Crystal record: PbSb2Nb2O9 (I4/mmm)

PbSb2Nb2O9 was derived from PbBi2Nb2O9 (I4/mmm) by replacing Bi by Sb.

The geometry is from PBE+D3(BJ) (VASP, 520 eV cutoff) under symmetry constraints. Single-point runs followed with r2SCAN+rVV10 (VASP). Values from the machine-learned potential MACE-MPA-0+D3(BJ) follow a separate relaxation.

Computing times, on virtual CPUs of a shared server
Method | k-points | One run
PBE+D3(BJ) (VASP) | 7×7×7 | 5.5 min on 2 CPUs
r2SCAN+rVV10 (VASP) | 7×7×7 | 9.8 min on 4 CPUs
MACE-MPA-0+D3(BJ) | n/a | under 1 s on 1 CPU
One run is the wall time to compute the 14-atom cell from scratch, at fixed geometry with those k-points, plus any analysis of its bands, orbitals and charges, which differs between methods.

A machine-learned potential finds that this structure, once disturbed, distorts and gains at least 78 meV per atom. Spin-orbit coupling is left out of the properties listed below, though the crystal holds Pb. In PBE+D3(BJ), the conduction edge lies off the points of symmetry and was only roughly located, which at times puts the electron mass 10% or more off.

Property | PBE+D3(BJ) | MACE-MPA-0+D3(BJ) | r2SCAN+rVV10
Band gap (eV) | 1.21 | n/a | 1.47
Formation energy (eV/atom) | −1.970 | −2.039 | n/a
Volume per atom (Å³) | 13.12 | 13.37 | n/a
Harmonic-mean electron mass (m_e) | 0.473 | n/a | n/a

In PBE+D3(BJ) the gap is indirect; the valence edge is mainly O p; the conduction edge is mainly Sb p.

At 0 K, MACE-MPA-0+D3(BJ) finds it unstable, with imaginary vibration at the zone centre (down to 126i cm⁻¹).

data_PbSb2Nb2O9
_symmetry_space_group_name_H-M 'I4/mmm'
_symmetry_Int_Tables_number 139
_cell_length_a 3.898
_cell_length_b 3.898
_cell_length_c 24.177
_cell_angle_alpha 90
_cell_angle_beta 90
_cell_angle_gamma 90
loop_
_atom_site_label
_atom_site_fract_x
_atom_site_fract_y
_atom_site_fract_z
O1 0 0.5 0.0823
O2 0 0.5 0.25
O3 0 0 0.5
O4 0 0 0.3317
Nb1 0 0 0.4094
Pb1 0 0 0
Sb1 0 0 0.2031